Crystal record: In6PN2Sb3 (Cm)

In6PN2Sb3 was modelled from Ga6PAs2Sb3 (Cm; itself made from GaAs by substitution) by replacing Ga by In, then replacing As by N.

Structure relaxed by r2SCAN in our DFT code. Relaxed separately: the hybrid HSE06 (our DFT code), PBEsol (our DFT code) and N12 (VASP).

Computing times, on virtual CPUs of a shared Intel Xeon server
Method | k-points | One run
r2SCAN (our DFT code) | 7×4×7 | 2.4 min on 6 CPUs
r2SCAN (VASP) | 7×4×7 | not given
PBEsol (our DFT code) | 7×4×7 | 4.1 min on 2 CPUs
N12 (VASP) | 7×4×7 | not given
HISS (our DFT code) | 4×2×4 | 14 min on 2 CPUs
HSE06 (our DFT code) | 7×4×7 | 17 min on 16 CPUs
One run is the wall time to compute the 12-atom cell from scratch, at fixed geometry with those k-points, plus any analysis of its bands, orbitals and charges, which differs between methods.

The formation energy's elemental references include orthorhombic P. HSE06 tends to make a metal's bands too wide and its moments too large, so a GGA is often nearer to measurement. N12 is a nonseparable gradient functional of the Minnesota family, fitted to molecules and solids. The density of states is a broadened average over interpolated bands, and can be 20% or more from the value at the Fermi level itself.

The crystal is monoclinic (Cm). Its primitive cell in POSCAR format:
In6PN2Sb3
1.0
0 -4.1539 0
2.4255 0 -6.841
8.7203 2.0769 6.9235
P In N Sb
1 6 2 3
Direct
0.5541 0.2173 0.1081
0.0063 0.0251 0.0127
0.3078 0.6417 0.6155
0.6799 0.3479 0.3598
0.5033 0.4782 0.0065
0.8066 0.1422 0.6131
0.1854 0.8535 0.3709
0.7054 0.0415 0.4108
0.2059 0.5361 0.4118
0.3708 0.3702 0.7415
0.0531 0.7201 0.1061
0.8715 0.8762 0.743

Property | Method and value
Formation energy (eV/atom) | r2SCAN gives 0.109, HSE06 gives 0.199, PBEsol gives 0.219, N12 gives 0.311
Volume per atom (Å³) | r2SCAN gives 26.46, HSE06 gives 26.30, PBEsol gives 26.00, N12 gives 26.06
Density of states within 0.4 eV of E_F (states/eV per atom) | r2SCAN gives 0.18, HSE06 gives 0.14, PBEsol gives 0.23, N12 gives 0.21

It has no band gap in r2SCAN. It has none in HSE06 either. The machine-learned potential PET-OMat-S has no result, as it relaxes the crystal to another structure.

In r2SCAN it is unstable against its elements.